Relaxed structures: Ga2O3

Biaxial strain was applied to Ga2O3 in the (0001) plane. Positive strain is tensile. The atoms and the rest of the lattice relaxed, so that the only stress is the imposed one.

Ga2O3 (R-3c), -1.6% biaxial strain in the (0001) plane, relaxed in PBEsol (VASP):
{"group": "R-3c", "cell": {"a": 4.926, "c": 13.626}, "sites": [["Ga", "12c", 0, 0, 0.1452], ["O", "18e", 0, 0.3034, 0.25]]}

Ga2O3 (R-3c), -0.8% biaxial strain in the (0001) plane, relaxed in PBEsol (VASP):
{"group": "R-3c", "cell": {"a": 4.966, "c": 13.541}, "sites": [["Ga", "12c", 0, 0, 0.1447], ["O", "18e", 0, 0.3031, 0.75]]}

Ga2O3 (R-3c), +0.8% biaxial strain in the (0001) plane, relaxed in PBEsol (VASP):
{"group": "R-3c", "cell": {"a": 5.046, "c": 13.377}, "sites": [["Ga", "12c", 0, 0, 0.1436], ["O", "18e", 0, 0.3026, 0.25]]}

Ga2O3 (R-3c), +1.6% biaxial strain in the (0001) plane, relaxed in PBEsol (VASP):
{"group": "R-3c", "cell": {"a": 5.086, "c": 13.298}, "sites": [["Ga", "12c", 0, 0, 0.1431], ["O", "18e", 0, 0.3025, 0.75]]}

Ga2O3 (R-3c), +1.6% biaxial strain in the (0001) plane, other dimensions held, relaxed in PBEsol (VASP):
{"group": "R-3c", "cell": {"a": 5.086, "c": 13.458}, "sites": [["Ga", "12c", 0, 0, 0.1436], ["O", "18e", 0, 0.3026, 0.75]]}
